HfZr2Ta3N6 (P-62m)

This crystal was modelled from ZrTaN2 (P-6m2; itself made from ZrN by substitution) by replacing 33.3% of the Zr by Hf in an ordered pattern.

PBE: plane-wave DFT, gave the structure
PET-OMAD-S: machine-learned potential, relaxed for itself

Computing times, on virtual CPUs of a shared Intel Xeon (Granite Rapids) server
Method | k-points | One run
PBE | 6×6×5 | 47 s on 1 CPU
PET-OMAD-S | n/a | under 1 s on 1 CPU
One run is the wall time to compute the 12-atom cell from scratch, at fixed geometry with those k-points, plus any analysis of its bands, orbitals and charges, which differs between methods.

The density of states is a broadened average over interpolated bands, and can be 20% or more from the value at the Fermi level itself.

Hexagonal, P-62m (No. 189), with a = 5.299 Å, c = 5.578 Å
N 6i (0, 0.3304, 0.239)
Hf 1b (0, 0, 1/2)
Zr 2d (1/3, 2/3, 1/2)
Ta 3f (0, 0.6654, 0)

At 0 K, PBE finds no imaginary vibration at the zone centre.

Formation energy (eV/atom): PBE gives −1.349, PET-OMAD-S gives −1.633
Volume per atom (Å³): PBE gives 11.30, PET-OMAD-S gives 10.96
Bulk modulus (GPa): PBE gives 289, PET-OMAD-S gives 271
Density of states within 0.4 eV of E_F (states/eV per atom): PBE gives 0.36
Shear modulus (GPa): PBE gives 167, PET-OMAD-S gives 151

It has no band gap in PBE, and the states at the Fermi level are mainly Zr d and Ta d.